Cubic CsRbZrI6 from first principles

CsRbZrI6 was derived from Cs2SnI6 (Fm-3m) by replacing 50% of the Cs by Rb in an ordered pattern, then replacing Sn by Zr.

How was it computed?
PBEsol: plane-wave DFT (VASP), gave the structure
HSE03: hybrid DFT (VASP), at the PBEsol geometry
MACE-MPA-0: machine-learned potential, relaxed for itself
r2SCAN: meta-GGA DFT (GPAW), at the PBEsol geometry

Computing times, on virtual CPUs of a shared server
Method | k-points | One run
PBEsol (VASP) | 4×4×4 | not given
r2SCAN (GPAW) | 4×4×4 | 5.6 min on 2 CPUs
HSE03 (VASP) | 2×2×2 | not given
MACE-MPA-0 | n/a | under 1 s on 1 CPU
One run is the wall time to compute the 9-atom cell from scratch, at fixed geometry with those k-points, plus any analysis of its bands, orbitals and charges, which differs between methods.

Spin-orbit coupling is left out of the properties listed below, though the crystal holds I. The formation energy's elemental references include the I2 molecule.

What does the calculation predict?
Property | Method and value
Band gap (eV) | PBEsol gives 1.62, HSE03 gives 2.36, r2SCAN gives 2.00
Formation energy (eV/atom) | PBEsol gives −1.439, MACE-MPA-0 gives −1.405
Volume per atom (Å³) | PBEsol gives 42.13, MACE-MPA-0 gives 47.40
Bulk modulus (GPa) | PBEsol gives 11
Shear modulus (GPa) | PBEsol gives 6
Debye temperature from elasticity (K) | PBEsol gives 106

In PBEsol the gap is nearly direct; the valence edge is mainly I p; the conduction edge is mainly Zr d.

What is known of its stability?
At 0 K, PBEsol finds a vibration that is very soft or unstable.

Where are the atoms?
The crystal is cubic (F-43m). Its primitive cell in extended XYZ format, in Å:
9
Lattice="0 5.7447 5.7447 5.7447 0 5.7447 5.7447 5.7447 0" pbc="T T T"
Zr 0 0 0
I 8.644 5.745 5.745
I 5.745 8.644 5.745
I 5.745 2.846 5.745
I 2.846 5.745 5.745
I 5.745 5.745 8.644
I 5.745 5.745 2.846
Rb 2.872 2.872 2.872
Cs 8.617 8.617 8.617

Zr has 6 I at 2.85 Å.